Monoclinic Sn2Pt2S4Te3Se from first principles

Sn2Pt2S4Te3Se was built from SnPtS2Te2 (P2/m; itself made from PtS2 by substitution) by replacing 25% of the Te by Se in an ordered pattern.

r2SCAN+D3(BJ): meta-GGA DFT (our DFT code), gave the structure
HSE06+D3(BJ): hybrid DFT (VASP), at the r2SCAN+D3(BJ) geometry
rVV10: plane-wave DFT (our DFT code), relaxed for itself

Computing times, on virtual CPUs of a shared AMD EPYC server
Method | k-points | One run
r2SCAN+D3(BJ) (our DFT code) | 5×5×5 | 3.6 min on 1 CPU
rVV10 (our DFT code) | 5×5×5 | 1.9 min on 1 CPU
SCAN+rVV10 (VASP) | 5×5×5 | not given
r2SCAN+rVV10 (VASP) | 5×5×5 | not given
HSE12s (our DFT code) | 3×3×3 | 87 s on 2 CPUs
HSE06+D3(BJ) (VASP) | 3×3×3 | not given
One run is the wall time to compute the 12-atom cell from scratch, at fixed geometry with those k-points, plus any analysis of its bands, orbitals and charges, which differs between methods.

Spin-orbit coupling is left out of the properties listed below, though the crystal holds Pt and Te. The formation energy's elemental references include the S8 molecule.

Monoclinic, Cm (No. 8), with a = 12.158 Å, b = 7.620 Å, c = 8.478 Å, β = 130.0°
S 4b (0.0015, 0.250, 0.291), 4b (0.4974, 0.249, 0.711)
Sn 2a (0.9937, 0, 0.494), 2a (0.4991, 0, 0.500)
Se 2a (0.7139, 0, 0.168)
Te 2a (0.1987, 0, 0.169), 2a (0.8000, 0, 0.829), 2a (0.2971, 0, 0.836)
Pt 4b (0.2499, 0.253, 0.001)

Property | Method and value
Band gap (eV) | r2SCAN+D3(BJ) gives 0.48, HSE06+D3(BJ) gives 0.86, rVV10 gives 0.00
Formation energy (eV/atom) | r2SCAN+D3(BJ) gives −0.449, rVV10 gives −0.376
Volume per atom (Å³) | r2SCAN+D3(BJ) gives 25.06, rVV10 gives 25.44
Bulk modulus (GPa) | rVV10 gives 37

In r2SCAN+D3(BJ) the gap is indirect; the valence edge is mainly Te p and S p; the conduction edge is mainly Pt d, Te p and S p.

At 0 K, r2SCAN+D3(BJ) finds no imaginary vibration at the zone centre.